Relaxed structures: Nb2Pd

In Nb2Pd, every Pd atom was replaced by Zn or Pt. Each began in the structure of Nb2Pd, and the atoms and the lattice relaxed within its symmetry.

Nb2Pd (P4/nmm), relaxed in WC (Quantum ESPRESSO):
{"group": "P4/nmm", "origin": 2, "cell": {"a": 3.29, "c": 9.26}, "sites": [["Nb", "2c", 0.25, 0.25, 0.2663], ["Nb", "2c", 0.25, 0.25, 0.9157], ["Pd", "2c", 0.25, 0.25, 0.5846]]}

Nb2Pd (P4/nmm), relaxed in TPSS (VASP):
{"group": "P4/nmm", "origin": 2, "cell": {"a": 3.313, "c": 9.336}, "sites": [["Nb", "2c", 0.25, 0.25, 0.2665], ["Nb", "2c", 0.25, 0.25, 0.9152], ["Pd", "2c", 0.25, 0.25, 0.583]]}

Nb2Pd (P4/nmm), relaxed in MS-PBEl (VASP):
{"group": "P4/nmm", "origin": 2, "cell": {"a": 3.3, "c": 9.284}, "sites": [["Nb", "2c", 0.25, 0.25, 0.2672], ["Nb", "2c", 0.25, 0.25, 0.9158], ["Pd", "2c", 0.25, 0.25, 0.5849]]}

Nb2Pd (P4/nmm), relaxed in HSEsol (our DFT code):
{"group": "P4/nmm", "origin": 2, "cell": {"a": 3.264, "c": 9.266}, "sites": [["Nb", "2c", 0.25, 0.25, 0.2665], ["Nb", "2c", 0.25, 0.25, 0.9161], ["Pd", "2c", 0.25, 0.25, 0.5855]]}

Nb2Pd (P4/nmm), relaxed in rev-vdW-DF2 (CP2K):
{"group": "P4/nmm", "origin": 2, "cell": {"a": 3.317, "c": 9.335}, "sites": [["Nb", "2c", 0.25, 0.25, 0.2662], ["Nb", "2c", 0.25, 0.25, 0.9156], ["Pd", "2c", 0.25, 0.25, 0.5847]]}

Nb2Zn (P4/nmm), relaxed in HSEsol (our DFT code):
{"group": "P4/nmm", "origin": 2, "cell": {"a": 3.366, "c": 8.803}, "sites": [["Nb", "2c", 0.25, 0.25, 0.2535], ["Nb", "2c", 0.25, 0.25, 0.9067], ["Zn", "2c", 0.25, 0.25, 0.5774]]}

Nb2Pt (P4/nmm), relaxed in WC (Quantum ESPRESSO):
{"group": "P4/nmm", "origin": 2, "cell": {"a": 3.334, "c": 9.14}, "sites": [["Nb", "2c", 0.25, 0.25, 0.2693], ["Nb", "2c", 0.25, 0.25, 0.9172], ["Pt", "2c", 0.25, 0.25, 0.5878]]}

Nb2Pt (P4/nmm), relaxed in TPSS (VASP):
{"group": "P4/nmm", "origin": 2, "cell": {"a": 3.357, "c": 9.213}, "sites": [["Nb", "2c", 0.25, 0.25, 0.2687], ["Nb", "2c", 0.25, 0.25, 0.9166], ["Pt", "2c", 0.25, 0.25, 0.5865]]}

Nb2Pt (P4/nmm), relaxed in MS-PBEl (VASP):
{"group": "P4/nmm", "origin": 2, "cell": {"a": 3.34, "c": 9.134}, "sites": [["Nb", "2c", 0.25, 0.25, 0.2709], ["Nb", "2c", 0.25, 0.25, 0.917], ["Pt", "2c", 0.25, 0.25, 0.5867]]}

Nb2Pt (P4/nmm), relaxed in HSEsol (our DFT code):
{"group": "P4/nmm", "origin": 2, "cell": {"a": 3.316, "c": 9.103}, "sites": [["Nb", "2c", 0.25, 0.25, 0.2696], ["Nb", "2c", 0.25, 0.25, 0.9174], ["Pt", "2c", 0.25, 0.25, 0.5886]]}

Nb2Pt (P4/nmm), relaxed in rev-vdW-DF2 (CP2K):
{"group": "P4/nmm", "origin": 2, "cell": {"a": 3.359, "c": 9.214}, "sites": [["Nb", "2c", 0.25, 0.25, 0.2693], ["Nb", "2c", 0.25, 0.25, 0.917], ["Pt", "2c", 0.25, 0.25, 0.5877]]}
